Relaxed structures: Pb4S2SeTe

In Pb4S2SeTe, one Pb atom in 16 (next to 3 S and 3 Se) was replaced by Ga or Bi. All runs used one cell of 32 atoms, in which the atoms and the lattice relaxed.

Pb4S2SeTe (R-3m), relaxed in r2SCAN+SOC:
{"group": "R-3m", "cell": {"a": 4.352, "c": 42.564}, "sites": [["Pb", "6c", 0, 0, 0.1247], ["Pb", "6c", 0, 0, 0.3806], ["S", "6c", 0, 0, 0.2475], ["Se", "3b", 0, 0, 0.5], ["Te", "3a", 0, 0, 0]]}

Ga substituting for Pb (next to 3 S and 3 Se) in Pb4S2SeTe (R-3m), 1 in 16, relaxed in r2SCAN:
{"group": "R3m", "cell": {"a": 8.692, "c": 42.57}, "sites": [["Ga", "3a", 0, 0, 0.8856], ["Pb", "3a", 0, 0, 0.1283], ["Pb", "3a", 0, 0, 0.3824], ["Pb", "3a", 0, 0, 0.6209], ["Pb", "9b", 0.0017, 0.5009, 0.6195], ["Pb", "9b", 0.0048, 0.5024, 0.8749], ["Pb", "9b", 0.1673, 0.3347, 0.7149], ["Pb", "9b", 0.1679, 0.3358, 0.4595], ["S", "3a", 0, 0, 0.2461], ["S", "3a", 0, 0, 0.7521], ["S", "9b", 0.1704, 0.3409, 0.0844], ["S", "9b", 0.1849, 0.3699, 0.5771], ["Se", "3a", 0, 0, 0.4994], ["Se", "9b", 0.1676, 0.3352, 0.8333], ["Te", "3a", 0, 0, 0.9996], ["Te", "9b", 0.1701, 0.3402, 0.3316]]}

Ga substituting for Pb (next to 3 S and 3 Se) in Pb4S2SeTe (R-3m), 1 in 16, relaxed in PBEsol:
{"group": "R3m", "cell": {"a": 8.549, "c": 41.868}, "sites": [["Ga", "3a", 0, 0, 0.1233], ["Pb", "3a", 0, 0, 0.383], ["Pb", "3a", 0, 0, 0.6197], ["Pb", "3a", 0, 0, 0.872], ["Pb", "9b", 0.0006, 0.5003, 0.6192], ["Pb", "9b", 0.0018, 0.5009, 0.8748], ["Pb", "9b", 0.1671, 0.3342, 0.4581], ["Pb", "9b", 0.1681, 0.3362, 0.7147], ["S", "3a", 0, 0, 0.2475], ["S", "3a", 0, 0, 0.7529], ["S", "9b", 0.0133, 0.5067, 0.754], ["S", "9b", 0.1679, 0.3357, 0.5806], ["Se", "3a", 0, 0, 0.5001], ["Se", "9b", 0.1722, 0.3444, 0.8318], ["Te", "3a", 0, 0, 0.0001], ["Te", "9b", 0.0032, 0.5016, 0.0007]]}

Ga substituting for Pb (next to 3 S and 3 Se) in Pb4S2SeTe (R-3m), 1 in 16, relaxed in r2SCAN+SOC (doubtful: this method may have relaxed the cell to another structure than the given one):
{"group": "R3m", "cell": {"a": 8.727, "c": 43.116}, "sites": [["Ga", "3a", 0, 0, 0.1015], ["Pb", "3a", 0, 0, 0.3757], ["Pb", "3a", 0, 0, 0.6161], ["Pb", "3a", 0, 0, 0.8731], ["Pb", "9b", 0.0013, 0.5006, 0.6167], ["Pb", "9b", 0.0051, 0.5025, 0.3782], ["Pb", "9b", 0.167, 0.334, 0.2064], ["Pb", "9b", 0.1743, 0.3486, 0.4598], ["S", "3a", 0, 0, 0.25], ["S", "3a", 0, 0, 0.7564], ["S", "9b", 0.01, 0.505, 0.25], ["S", "9b", 0.0433, 0.5216, 0.7591], ["Se", "3a", 0, 0, 0.5026], ["Se", "9b", 0.0089, 0.5044, 0.502], ["Te", "3a", 0, 0, 0.0022], ["Te", "9b", 0.006, 0.503, 0.002]]}

Bi substituting for Pb (next to 3 S and 3 Se) in Pb4S2SeTe (R-3m), 1 in 16, relaxed in r2SCAN:
{"group": "R3m", "cell": {"a": 8.731, "c": 42.502}, "sites": [["Bi", "3a", 0, 0, 0.1241], ["Pb", "3a", 0, 0, 0.3783], ["Pb", "3a", 0, 0, 0.6183], ["Pb", "3a", 0, 0, 0.8756], ["Pb", "9b", 0, 0.5, 0.3806], ["Pb", "9b", 0.0003, 0.5001, 0.6191], ["Pb", "9b", 0.0005, 0.5002, 0.875], ["Pb", "9b", 0.1671, 0.3341, 0.458], ["S", "3a", 0, 0, 0.2475], ["S", "3a", 0, 0, 0.7529], ["S", "9b", 0.018, 0.509, 0.7545], ["S", "9b", 0.1678, 0.3357, 0.5807], ["Se", "3a", 0, 0, 0.5001], ["Se", "9b", 0.1694, 0.3388, 0.8325], ["Te", "3a", 0, 0, 0], ["Te", "9b", 0.0011, 0.5006, 0.0006]]}

Bi substituting for Pb (next to 3 S and 3 Se) in Pb4S2SeTe (R-3m), 1 in 16, relaxed in PBEsol:
{"group": "R3m", "cell": {"a": 8.622, "c": 41.93}, "sites": [["Bi", "3a", 0, 0, 0.1246], ["Pb", "3a", 0, 0, 0.3796], ["Pb", "3a", 0, 0, 0.6187], ["Pb", "3a", 0, 0, 0.8759], ["Pb", "9b", 0, 0.5, 0.1245], ["Pb", "9b", 0.0003, 0.5002, 0.3808], ["Pb", "9b", 0.1667, 0.3334, 0.2088], ["Pb", "9b", 0.1668, 0.3336, 0.9525], ["S", "3a", 0, 0, 0.2475], ["S", "3a", 0, 0, 0.7527], ["S", "9b", 0.0127, 0.5063, 0.7539], ["S", "9b", 0.1683, 0.3365, 0.5805], ["Se", "3a", 0, 0, 0.5001], ["Se", "9b", 0.1702, 0.3403, 0.8323], ["Te", "3a", 0, 0, 0], ["Te", "9b", 0.0008, 0.5004, 0.0003]]}

Bi substituting for Pb (next to 3 S and 3 Se) in Pb4S2SeTe (R-3m), 1 in 16, relaxed in r2SCAN+SOC:
{"group": "R3m", "cell": {"a": 8.725, "c": 42.399}, "sites": [["Bi", "3a", 0, 0, 0.1235], ["Pb", "3a", 0, 0, 0.3781], ["Pb", "3a", 0, 0, 0.6177], ["Pb", "3a", 0, 0, 0.8744], ["Pb", "9b", 0.1667, 0.3333, 0.9519], ["Pb", "9b", 0.1668, 0.3336, 0.7133], ["Pb", "9b", 0.1669, 0.3338, 0.2079], ["Pb", "9b", 0.1673, 0.3346, 0.4575], ["S", "3a", 0, 0, 0.2484], ["S", "3a", 0, 0, 0.7536], ["S", "9b", 0.0128, 0.5064, 0.7547], ["S", "9b", 0.1667, 0.3333, 0.5815], ["Se", "3a", 0, 0, 0.5008], ["Se", "9b", 0.1677, 0.3354, 0.8335], ["Te", "3a", 0, 0, 0.0005], ["Te", "9b", 0.0006, 0.5003, 0.0008]]}
